Trigonal CoTiAl3 from first principles

CoTiAl3 was built from CoCuAl3 (P3m1; itself made from Pt2Al3 by substitution) by replacing Cu by Ti.

Method
We optimised the atoms and lattice with plane-wave PBEsol in VASP, keeping the symmetry. For comparison we relaxed it with the machine-learned potential PET-OMat-S.

Computing times, on virtual CPUs of a shared server
Method | k-points | One run
PBEsol (VASP) | 12×12×8 | 2.8 min on 1 CPU
PET-OMat-S | n/a | under 1 s on 1 CPU
One run is the wall time to compute the 5-atom cell from scratch, at fixed geometry with those k-points, plus any analysis of its bands, orbitals and charges, which differs between methods.

A machine-learned potential finds that this structure, once disturbed, distorts and gains at least 47 meV per atom. The density of states is a broadened average over interpolated bands, and can be 20% or more from the value at the Fermi level itself. The properties listed below are for a state with no moment on Co.

Structure
data_CoTiAl3
_symmetry_space_group_name_H-M 'P3m1'
_symmetry_Int_Tables_number 156
_cell_length_a 4.114
_cell_length_b 4.114
_cell_length_c 5.273
_cell_angle_alpha 90
_cell_angle_beta 90
_cell_angle_gamma 120
loop_
_atom_site_label
_atom_site_fract_x
_atom_site_fract_y
_atom_site_fract_z
Al1 0 0 0.9
Al2 0.3333 0.6667 0.6451
Al3 0.6667 0.3333 0.4102
Co1 0.6667 0.3333 0.9082
Ti1 0.3333 0.6667 0.1365

Properties
Property | PBEsol | PET-OMat-S
Formation energy (eV/atom) | −0.286 | −0.289
Volume per atom (Å³) | 15.46 | 15.88
Bulk modulus (GPa) | n/a | 109
Density of states at E_F (states/eV per atom) | 0.64 | n/a

It has no band gap in PBEsol, and the states at the Fermi level are mainly Ti d and Co d. The force field EAM disagrees on the volume per atom, giving 17.20 Å³.

Stability
At 0 K, PET-OMat-S finds it unstable, with imaginary vibration in a supercell of 40 atoms (down to 86i cm⁻¹).